Crystal record: GeSn10C (P3m1)

GeSn10C was derived from GeSi10C (P3m1; itself made from Si by substitution) by replacing Si by Sn.

We optimised the atoms and lattice with plane-wave r2SCAN in our DFT code, keeping the symmetry. For comparison we relaxed it with PBEsol (our DFT code) and the machine-learned potential PET-OMat-S.

Computing times, on virtual CPUs of a shared AMD EPYC server
Method | k-points | One run
r2SCAN (our DFT code) | 8×8×2 | 1.7 min on 1 CPU
PBEsol (our DFT code) | 8×8×2 | 66 s on 1 CPU
r2SCAN+SOC (our DFT code) | 8×8×2 | 2.2 min on 2 CPUs
M06-SX (VASP) | 4×4×1 | not given
HSE06 (VASP) | 4×4×1 | not given
PET-OMat-S | n/a | under 1 s on 1 CPU
One run is the wall time to compute the 12-atom cell from scratch, at fixed geometry with those k-points, plus any analysis of its bands, orbitals and charges, which differs between methods.

A machine-learned potential finds that this structure, once disturbed, distorts and gains at least 92 meV per atom. The formation energy's elemental references include diamond-cubic C. The hardness isn't simulated, but is estimated as 0.151 times the shear modulus, by Teter's empirical rule. In tests on known covalent crystals, that was typically within 20% of the measured hardness, and at times 50% off. It leaves out the hardening of real samples by alloying, dopants and other defects.

Property | Method and value
Formation energy (eV/atom) | r2SCAN gives 0.329, PBEsol gives 0.324, PET-OMat-S gives 0.314
Volume per atom (Å³) | r2SCAN gives 31.05, PBEsol gives 30.62, PET-OMat-S gives 32.22
Bulk modulus (GPa) | PBEsol gives 46, PET-OMat-S gives 39
Vickers hardness estimate (GPa) | PBEsol gives 3.0, PET-OMat-S gives 2.7

It has no band gap in r2SCAN.

At 0 K, r2SCAN finds no imaginary vibration at the zone centre, though PET-OMat-S finds a vibration that is very soft or unstable. In r2SCAN it is unstable against its elements.

The crystal is trigonal (P3m1). Its primitive cell in extended XYZ format, in Å:
12
Lattice="-2.2167 -3.8395 0 4.4334 0 0 0 0 21.8893" pbc="T T T"
C 2.217 -1.28 20.15
Sn 0 0 2.29
Sn 2.217 -1.28 6.21
Sn 0 0 5.137
Sn 0 -2.56 10.111
Sn 2.217 -1.28 9.034
Sn 0 0 14.021
Sn 0 -2.56 12.933
Sn 2.217 -1.28 17.963
Sn 0 0 16.828
Sn 0 -2.56 20.677
Ge 0 -2.56 1.456